Computed properties of La2Ni2Au (Cmmm)

The starting structure is a calculated one from the Alexandria database (agm005835830).

How was it computed?
We optimised the atoms and lattice with plane-wave r2SCAN in VASP, keeping the symmetry. For comparison we relaxed it with PBEsol (VASP) and the machine-learned potential PET-OMat-S.

Computing times, on virtual CPUs of a shared Intel Xeon server
Method | k-points | One run
r2SCAN (VASP) | 10×10×10 | not given
PBEsol (VASP) | 10×10×10 | not given
SCAN (VASP) | 10×10×10 | not given
PET-OMat-S | n/a | under 1 s on 1 CPU
PBEsol+DMFT (w2dynamics) | 10×10×10 | 7.4 min on 8 CPUs
One run is the wall time to compute the 5-atom cell from scratch, at fixed geometry with those k-points, plus any analysis of its bands, orbitals and charges, which differs between methods. DMFT's k-points and times are for primitive cells, which can have fewer atoms, and one run covers its bands and all the iterations of its loop.

The properties listed below are for a state with no moment on Ni. The density of states is a broadened average over interpolated bands, and can be 20% or more from the value at the Fermi level itself. The k-mesh alone can make changes of about 3% in the density of states, so its trend here is hardly resolved.

Where are the atoms?
The crystal is orthorhombic (Cmmm). Its primitive cell in POSCAR format:
La2Ni2Au
1.0
1.9845 -6.9738 0
1.9845 6.9738 0
0 0 3.8639
Ni La Au
2 2 1
Direct
0.698 0.302 0.5
0.302 0.698 0.5
0.8694 0.1306 0
0.1306 0.8694 0
0.5 0.5 0.5

What does the calculation predict?
Property | r2SCAN | PBEsol | PET-OMat-S
Formation energy (eV/atom) | −0.544 | −0.518 | −0.554
Volume per atom (Å³) | 21.39 | 20.57 | 21.72
Bulk modulus (GPa) | n/a | n/a | 71
Density of states within 0.4 eV of E_F (states/eV per atom) | 0.75 | 0.75 | n/a

It has no band gap in r2SCAN, and the states at the Fermi level are mainly Ni d and La d. Dynamical mean-field theory (PBEsol+DMFT in w2dynamics; U = 8.5 eV and J = 0.93 eV on Ni d; no 4f states) describes the paramagnet at 600 K. Such results depend on U and J. The paramagnet is a Fermi liquid. It has a mass enhancement of 1.2 and no large unscreened d moment.

What is known of its stability?
At 0 K, PET-OMat-S finds no imaginary vibration in a supercell of 80 atoms.